Relaxed structures: TiV5Mo2

In TiV5Mo2, a fraction x of the Mo atoms was replaced by Cr. Every composition used one cell of 16 atoms with 4 of these sites, and the atoms and the lattice relaxed.

TiV5Mo2 (I4/mmm), relaxed in HSE06:
{"group": "I4/mmm", "cell": {"a": 6.084, "c": 6.063}, "sites": [["Mo", "4c", 0, 0.5, 0], ["Ti", "2a", 0, 0, 0], ["V", "2b", 0, 0, 0.5], ["V", "8f", 0.25, 0.25, 0.25]]}

TiV5Mo2 (I4/mmm), relaxed in HISS:
{"group": "I4/mmm", "cell": {"a": 6.102, "c": 6.005}, "sites": [["Mo", "4c", 0, 0.5, 0], ["Ti", "2a", 0, 0, 0], ["V", "2b", 0, 0, 0.5], ["V", "8f", 0.25, 0.25, 0.25]]}

Ti2V10CrMo3 (Pmmm), relaxed in PBEsol:
{"group": "Pmmm", "cell": {"a": 6.01, "b": 6.014, "c": 6.021}, "sites": [["Cr", "1e", 0, 0.5, 0], ["Mo", "1c", 0, 0, 0.5], ["Mo", "1d", 0.5, 0, 0.5], ["Mo", "1f", 0.5, 0.5, 0], ["Ti", "1a", 0, 0, 0], ["Ti", "1h", 0.5, 0.5, 0.5], ["V", "8A", 0.2463, 0.2534, 0.2468], ["V", "1b", 0.5, 0, 0], ["V", "1g", 0, 0.5, 0.5]]}

Ti2V10CrMo3 (Pmmm), relaxed in HSE06:
{"group": "Pmmm", "cell": {"a": 6.019, "b": 6.026, "c": 6.062}, "sites": [["Cr", "1b", 0.5, 0, 0], ["Mo", "1c", 0, 0, 0.5], ["Mo", "1f", 0.5, 0.5, 0], ["Mo", "1g", 0, 0.5, 0.5], ["Ti", "1a", 0, 0, 0], ["Ti", "1h", 0.5, 0.5, 0.5], ["V", "8A", 0.2554, 0.2447, 0.2456], ["V", "1d", 0.5, 0, 0.5], ["V", "1e", 0, 0.5, 0]]}

Ti2V10CrMo3 (Pmmm), relaxed in HISS:
{"group": "Pmmm", "cell": {"a": 5.997, "b": 6.029, "c": 6.065}, "sites": [["Cr", "1e", 0, 0.5, 0], ["Mo", "1c", 0, 0, 0.5], ["Mo", "1d", 0.5, 0, 0.5], ["Mo", "1f", 0.5, 0.5, 0], ["Ti", "1a", 0, 0, 0], ["Ti", "1h", 0.5, 0.5, 0.5], ["V", "8A", 0.2386, 0.2573, 0.2463], ["V", "1b", 0.5, 0, 0], ["V", "1g", 0, 0.5, 0.5]]}

TiV5CrMo (Immm), relaxed in r2SCAN:
{"group": "Immm", "cell": {"a": 6.013, "b": 6.016, "c": 6.043}, "sites": [["Cr", "2d", 0, 0.5, 0], ["Mo", "2c", 0, 0, 0.5], ["Ti", "2a", 0, 0, 0], ["V", "2b", 0, 0.5, 0.5], ["V", "8k", 0.25, 0.25, 0.25]]}

TiV5CrMo (Immm), relaxed in PBEsol:
{"group": "Immm", "cell": {"a": 5.961, "b": 5.979, "c": 5.99}, "sites": [["Cr", "2d", 0, 0.5, 0], ["Mo", "2c", 0, 0, 0.5], ["Ti", "2a", 0, 0, 0], ["V", "2b", 0, 0.5, 0.5], ["V", "8k", 0.25, 0.25, 0.25]]}

TiV5CrMo (Immm), relaxed in HSE06:
{"group": "Immm", "cell": {"a": 5.971, "b": 5.984, "c": 6.033}, "sites": [["Cr", "2b", 0, 0.5, 0.5], ["Mo", "2c", 0, 0, 0.5], ["Ti", "2a", 0, 0, 0], ["V", "2d", 0, 0.5, 0], ["V", "8k", 0.25, 0.25, 0.25]]}

TiV5CrMo (Immm), relaxed in HISS:
{"group": "Immm", "cell": {"a": 5.942, "b": 5.972, "c": 6.043}, "sites": [["Cr", "2d", 0, 0.5, 0], ["Mo", "2c", 0, 0, 0.5], ["Ti", "2a", 0, 0, 0], ["V", "2b", 0, 0.5, 0.5], ["V", "8k", 0.25, 0.25, 0.25]]}

Ti2V10Cr3Mo (Pmmm), relaxed in PBEsol:
{"group": "Pmmm", "cell": {"a": 5.928, "b": 5.933, "c": 5.939}, "sites": [["Cr", "1c", 0, 0, 0.5], ["Cr", "1d", 0.5, 0, 0.5], ["Cr", "1e", 0, 0.5, 0], ["Mo", "1f", 0.5, 0.5, 0], ["Ti", "1a", 0, 0, 0], ["Ti", "1h", 0.5, 0.5, 0.5], ["V", "8A", 0.2464, 0.2465, 0.2536], ["V", "1b", 0.5, 0, 0], ["V", "1g", 0, 0.5, 0.5]]}

Ti2V10Cr3Mo (Pmmm), relaxed in HSE06:
{"group": "Pmmm", "cell": {"a": 5.941, "b": 5.951, "c": 5.962}, "sites": [["Cr", "1b", 0.5, 0, 0], ["Cr", "1e", 0, 0.5, 0], ["Cr", "1g", 0, 0.5, 0.5], ["Mo", "1d", 0.5, 0, 0.5], ["Ti", "1a", 0, 0, 0], ["Ti", "1h", 0.5, 0.5, 0.5], ["V", "8A", 0.2455, 0.2553, 0.245], ["V", "1c", 0, 0, 0.5], ["V", "1f", 0.5, 0.5, 0]]}

Ti2V10Cr3Mo (Pmmm), relaxed in HISS:
{"group": "Pmmm", "cell": {"a": 5.936, "b": 5.94, "c": 5.953}, "sites": [["Cr", "1b", 0.5, 0, 0], ["Cr", "1c", 0, 0, 0.5], ["Cr", "1g", 0, 0.5, 0.5], ["Mo", "1f", 0.5, 0.5, 0], ["Ti", "1a", 0, 0, 0], ["Ti", "1h", 0.5, 0.5, 0.5], ["V", "8A", 0.2459, 0.239, 0.2572], ["V", "1d", 0.5, 0, 0.5], ["V", "1e", 0, 0.5, 0]]}

TiV5Cr2 (I4/mmm), relaxed in HSE06:
{"group": "I4/mmm", "cell": {"a": 5.902, "c": 5.92}, "sites": [["Cr", "4c", 0, 0.5, 0], ["Ti", "2a", 0, 0, 0], ["V", "2b", 0, 0, 0.5], ["V", "8f", 0.25, 0.25, 0.25]]}

TiV5Cr2 (I4/mmm), relaxed in HISS:
{"group": "I4/mmm", "cell": {"a": 5.879, "c": 5.912}, "sites": [["Cr", "4c", 0, 0.5, 0], ["Ti", "2a", 0, 0, 0], ["V", "2b", 0, 0, 0.5], ["V", "8f", 0.25, 0.25, 0.25]]}
